Relaxed structures: Mg2HgZnO4

Biaxial strain was applied to Mg2HgZnO4 in the (100) plane. Positive strain is tensile. The atoms and the rest of the lattice relaxed, so that the only stress is the imposed one.

Mg2HgZnO4 (P4/mmm), +0.5% biaxial strain in the (100) plane, relaxed in r2SCAN (VASP):
{"group": "Pmmm", "cell": {"a": 4.449, "b": 4.488, "c": 4.503}, "sites": [["Hg", "1d", 0.5, 0, 0.5], ["Mg", "1f", 0.5, 0.5, 0], ["Mg", "1g", 0, 0.5, 0.5], ["O", "1b", 0.5, 0, 0], ["O", "1c", 0, 0, 0.5], ["O", "1e", 0, 0.5, 0], ["O", "1h", 0.5, 0.5, 0.5], ["Zn", "1a", 0, 0, 0]]}

Mg2HgZnO4 (P4/mmm), +0.5% biaxial strain in the (100) plane, relaxed in PBEsol (Quantum ESPRESSO):
{"group": "Pmmm", "cell": {"a": 4.445, "b": 4.481, "c": 4.5}, "sites": [["Hg", "1d", 0.5, 0, 0.5], ["Mg", "1f", 0.5, 0.5, 0], ["Mg", "1g", 0, 0.5, 0.5], ["O", "1b", 0.5, 0, 0], ["O", "1c", 0, 0, 0.5], ["O", "1e", 0, 0.5, 0], ["O", "1h", 0.5, 0.5, 0.5], ["Zn", "1a", 0, 0, 0]]}

Mg2HgZnO4 (P4/mmm), +1% biaxial strain in the (100) plane, relaxed in r2SCAN (VASP):
{"group": "Pmmm", "cell": {"a": 4.423, "b": 4.51, "c": 4.526}, "sites": [["Hg", "1d", 0.5, 0, 0.5], ["Mg", "1f", 0.5, 0.5, 0], ["Mg", "1g", 0, 0.5, 0.5], ["O", "1b", 0.5, 0, 0], ["O", "1c", 0, 0, 0.5], ["O", "1e", 0, 0.5, 0], ["O", "1h", 0.5, 0.5, 0.5], ["Zn", "1a", 0, 0, 0]]}

Mg2HgZnO4 (P4/mmm), +1% biaxial strain in the (100) plane, relaxed in PBEsol (Quantum ESPRESSO):
{"group": "Pmmm", "cell": {"a": 4.418, "b": 4.504, "c": 4.522}, "sites": [["Hg", "1d", 0.5, 0, 0.5], ["Mg", "1f", 0.5, 0.5, 0], ["Mg", "1g", 0, 0.5, 0.5], ["O", "1b", 0.5, 0, 0], ["O", "1c", 0, 0, 0.5], ["O", "1e", 0, 0.5, 0], ["O", "1h", 0.5, 0.5, 0.5], ["Zn", "1a", 0, 0, 0]]}

Mg2HgZnO4 (P4/mmm), +1.5% biaxial strain in the (100) plane, relaxed in r2SCAN (VASP):
{"group": "Pmmm", "cell": {"a": 4.399, "b": 4.533, "c": 4.548}, "sites": [["Hg", "1d", 0.5, 0, 0.5], ["Mg", "1f", 0.5, 0.5, 0], ["Mg", "1g", 0, 0.5, 0.5], ["O", "1b", 0.5, 0, 0], ["O", "1c", 0, 0, 0.5], ["O", "1e", 0, 0.5, 0], ["O", "1h", 0.5, 0.5, 0.5], ["Zn", "1a", 0, 0, 0]]}

Mg2HgZnO4 (P4/mmm), +1.5% biaxial strain in the (100) plane, relaxed in PBEsol (Quantum ESPRESSO):
{"group": "Pmmm", "cell": {"a": 4.394, "b": 4.526, "c": 4.545}, "sites": [["Hg", "1d", 0.5, 0, 0.5], ["Mg", "1f", 0.5, 0.5, 0], ["Mg", "1g", 0, 0.5, 0.5], ["O", "1b", 0.5, 0, 0], ["O", "1c", 0, 0, 0.5], ["O", "1e", 0, 0.5, 0], ["O", "1h", 0.5, 0.5, 0.5], ["Zn", "1a", 0, 0, 0]]}

Mg2HgZnO4 (P4/mmm), +1.5% biaxial strain in the (100) plane, other dimensions held, relaxed in r2SCAN (VASP):
{"group": "Pmmm", "cell": {"a": 4.481, "b": 4.533, "c": 4.548}, "sites": [["Hg", "1d", 0.5, 0, 0.5], ["Mg", "1f", 0.5, 0.5, 0], ["Mg", "1g", 0, 0.5, 0.5], ["O", "1b", 0.5, 0, 0], ["O", "1c", 0, 0, 0.5], ["O", "1e", 0, 0.5, 0], ["O", "1h", 0.5, 0.5, 0.5], ["Zn", "1a", 0, 0, 0]]}

Mg2HgZnO4 (P4/mmm), +1.5% biaxial strain in the (100) plane, other dimensions held, relaxed in PBEsol (Quantum ESPRESSO):
{"group": "Pmmm", "cell": {"a": 4.477, "b": 4.526, "c": 4.545}, "sites": [["Hg", "1d", 0.5, 0, 0.5], ["Mg", "1f", 0.5, 0.5, 0], ["Mg", "1g", 0, 0.5, 0.5], ["O", "1b", 0.5, 0, 0], ["O", "1c", 0, 0, 0.5], ["O", "1e", 0, 0.5, 0], ["O", "1h", 0.5, 0.5, 0.5], ["Zn", "1a", 0, 0, 0]]}
